Relaxed structures: Na2MnZnSb2

Biaxial strain was applied to Na2MnZnSb2 in the (001) plane. Positive strain is tensile. The atoms and the rest of the lattice relaxed, so that the only stress is the imposed one.

Na2MnZnSb2 (P-4m2), +1% biaxial strain in the (001) plane, spin-polarized, relaxed in PBE (VASP):
{"group": "P-4m2", "cell": {"a": 4.462, "c": 7.48}, "sites": [["Mn", "1a", 0, 0, 0], ["Na", "2g", 0, 0.5, 0.6563], ["Sb", "2g", 0, 0.5, 0.2209], ["Zn", "1b", 0.5, 0.5, 0]]}

Na2MnZnSb2 (P-4m2), +2% biaxial strain in the (001) plane, spin-polarized, relaxed in PBE (VASP):
{"group": "P-4m2", "cell": {"a": 4.506, "c": 7.427}, "sites": [["Mn", "1a", 0, 0, 0], ["Na", "2g", 0, 0.5, 0.6577], ["Sb", "2g", 0, 0.5, 0.2201], ["Zn", "1b", 0.5, 0.5, 0]]}

Na2MnZnSb2 (P-4m2), +3% biaxial strain in the (001) plane, spin-polarized, relaxed in PBE (VASP):
{"group": "P-4m2", "cell": {"a": 4.55, "c": 7.374}, "sites": [["Mn", "1a", 0, 0, 0], ["Na", "2g", 0, 0.5, 0.659], ["Sb", "2g", 0, 0.5, 0.2192], ["Zn", "1b", 0.5, 0.5, 0]]}

Na2MnZnSb2 (P-4m2), +3% biaxial strain in the (001) plane, other dimensions held, spin-polarized, relaxed in PBE (VASP):
{"group": "P-4m2", "cell": {"a": 4.55, "c": 7.533}, "sites": [["Mn", "1a", 0, 0, 0], ["Na", "2g", 0, 0.5, 0.658], ["Sb", "2g", 0, 0.5, 0.2168], ["Zn", "1b", 0.5, 0.5, 0]]}
